Relaxed structures: Bi3InO6

In Bi3InO6, one In atom in 4 (site 2 of 2) was replaced by Zn or Tl. All runs used one cell of 40 atoms, in which the atoms and the lattice relaxed.

Bi3InO6 (R-3), relaxed in r2SCAN:
{"group": "R-3", "cell": {"a": 10.328, "c": 10.746}, "sites": [["Bi", "18f", 0.05, 0.2571, 0.203], ["In", "3a", 0, 0, 0], ["In", "3b", 0, 0, 0.5], ["O", "18f", 0.0202, 0.1726, 0.8715], ["O", "18f", 0.0562, 0.2018, 0.3937]]}

Bi3InO6 (R-3), relaxed in PBEsol:
{"group": "R-3", "cell": {"a": 10.171, "c": 10.843}, "sites": [["Bi", "18f", 0.0473, 0.2609, 0.2026], ["In", "3a", 0, 0, 0], ["In", "3b", 0, 0, 0.5], ["O", "18f", 0.0221, 0.1768, 0.8737], ["O", "18f", 0.0474, 0.2037, 0.3964]]}

Bi3InO6 (R-3), relaxed in HSE06:
{"group": "R-3", "cell": {"a": 10.361, "c": 10.761}, "sites": [["Bi", "18f", 0.0515, 0.2547, 0.2046], ["In", "3a", 0, 0, 0], ["In", "3b", 0, 0, 0.5], ["O", "18f", 0.0191, 0.1701, 0.8701], ["O", "18f", 0.0596, 0.2017, 0.3931]]}

Bi3InO6 (R-3), relaxed in HISS:
{"group": "R-3", "cell": {"a": 10.35, "c": 10.649}, "sites": [["Bi", "18f", 0.052, 0.2539, 0.2044], ["In", "3a", 0, 0, 0], ["In", "3b", 0, 0, 0.5], ["O", "18f", 0.0186, 0.1683, 0.8693], ["O", "18f", 0.0619, 0.2008, 0.3917]]}

Zn substituting for In (site 2 of 2) in Bi3InO6 (R-3), 1 in 4, spin-polarized, relaxed in r2SCAN:
{"group": "R-3", "cell": {"a": 10.225, "c": 21.552}, "sites": [["Bi", "18f", 0.049, 0.2577, 0.147], ["Bi", "18f", 0.0521, 0.2662, 0.6485], ["In", "3b", 0, 0, 0.5], ["In", "6c", 0, 0, 0.2499], ["O", "18f", 0.013, 0.1729, 0.3119], ["O", "18f", 0.0197, 0.1728, 0.815], ["O", "18f", 0.0517, 0.2025, 0.5532], ["O", "18f", 0.0579, 0.2034, 0.051], ["Zn", "3a", 0, 0, 0]]}

Zn substituting for In (site 2 of 2) in Bi3InO6 (R-3), 1 in 4, spin-polarized, relaxed in PBEsol:
{"group": "R-3", "cell": {"a": 10.085, "c": 21.729}, "sites": [["Bi", "18f", 0.0467, 0.2613, 0.1471], ["Bi", "18f", 0.0497, 0.2683, 0.649], ["In", "3b", 0, 0, 0.5], ["In", "6c", 0, 0, 0.25], ["O", "18f", 0.0176, 0.1773, 0.3115], ["O", "18f", 0.0213, 0.1764, 0.8138], ["O", "18f", 0.0446, 0.2047, 0.5518], ["O", "18f", 0.0484, 0.2038, 0.0499], ["Zn", "3a", 0, 0, 0]]}

Zn substituting for In (site 2 of 2) in Bi3InO6 (R-3), 1 in 4, spin-polarized, relaxed in HSE06:
{"group": "R-3", "cell": {"a": 10.259, "c": 21.576}, "sites": [["Bi", "18f", 0.0504, 0.2557, 0.1466], ["Bi", "18f", 0.0534, 0.2646, 0.6474], ["In", "3b", 0, 0, 0.5], ["In", "6c", 0, 0, 0.2498], ["O", "18f", 0.0097, 0.1702, 0.3121], ["O", "18f", 0.0184, 0.1703, 0.8159], ["O", "18f", 0.0549, 0.2024, 0.5535], ["O", "18f", 0.0624, 0.2054, 0.0513], ["Zn", "3a", 0, 0, 0]]}

Zn substituting for In (site 2 of 2) in Bi3InO6 (R-3), 1 in 4, spin-polarized, relaxed in HISS:
{"group": "R-3", "cell": {"a": 10.252, "c": 21.348}, "sites": [["Bi", "18f", 0.051, 0.2545, 0.1466], ["Bi", "18f", 0.0539, 0.2638, 0.6475], ["In", "3b", 0, 0, 0.5], ["In", "6c", 0, 0, 0.2499], ["O", "18f", 0.0083, 0.1684, 0.3123], ["O", "18f", 0.0178, 0.1684, 0.8165], ["O", "18f", 0.0572, 0.2014, 0.5542], ["O", "18f", 0.0658, 0.2052, 0.0518], ["Zn", "3a", 0, 0, 0]]}

Tl substituting for In (site 2 of 2) in Bi3InO6 (R-3), 1 in 4, relaxed in r2SCAN:
{"group": "R-3", "cell": {"a": 10.365, "c": 21.522}, "sites": [["Bi", "18f", 0.0496, 0.2596, 0.1498], ["Bi", "18f", 0.0514, 0.2553, 0.6483], ["In", "3b", 0, 0, 0.5], ["In", "6c", 0, 0, 0.2489], ["O", "18f", 0.0194, 0.1723, 0.8151], ["O", "18f", 0.0204, 0.1715, 0.3136], ["O", "18f", 0.052, 0.2095, 0.0535], ["O", "18f", 0.0594, 0.2015, 0.5528], ["Tl", "3a", 0, 0, 0]]}

Tl substituting for In (site 2 of 2) in Bi3InO6 (R-3), 1 in 4, relaxed in PBEsol:
{"group": "R-3", "cell": {"a": 10.198, "c": 21.74}, "sites": [["Bi", "18f", 0.0466, 0.2634, 0.1498], ["Bi", "18f", 0.0479, 0.2587, 0.6487], ["In", "3b", 0, 0, 0.5], ["In", "6c", 0, 0, 0.2489], ["O", "18f", 0.0216, 0.1767, 0.814], ["O", "18f", 0.0223, 0.176, 0.3124], ["O", "18f", 0.044, 0.2118, 0.052], ["O", "18f", 0.0491, 0.2035, 0.5514], ["Tl", "3a", 0, 0, 0]]}

Tl substituting for In (site 2 of 2) in Bi3InO6 (R-3), 1 in 4, relaxed in HSE06:
{"group": "R-3", "cell": {"a": 10.401, "c": 21.54}, "sites": [["Bi", "18f", 0.0515, 0.2568, 0.1489], ["Bi", "18f", 0.0528, 0.2532, 0.6475], ["In", "3b", 0, 0, 0.5], ["In", "6c", 0, 0, 0.2492], ["O", "18f", 0.0185, 0.1697, 0.8157], ["O", "18f", 0.0193, 0.1691, 0.3144], ["O", "18f", 0.0564, 0.2085, 0.0539], ["O", "18f", 0.0622, 0.2013, 0.5531], ["Tl", "3a", 0, 0, 0]]}

Tl substituting for In (site 2 of 2) in Bi3InO6 (R-3), 1 in 4, relaxed in HISS:
{"group": "R-3", "cell": {"a": 10.389, "c": 21.318}, "sites": [["Bi", "18f", 0.052, 0.2558, 0.1491], ["Bi", "18f", 0.0533, 0.2525, 0.6474], ["In", "3b", 0, 0, 0.5], ["In", "6c", 0, 0, 0.2494], ["O", "18f", 0.0181, 0.168, 0.8159], ["O", "18f", 0.0186, 0.1673, 0.3151], ["O", "18f", 0.059, 0.2068, 0.0547], ["O", "18f", 0.0645, 0.2004, 0.5537], ["Tl", "3a", 0, 0, 0]]}
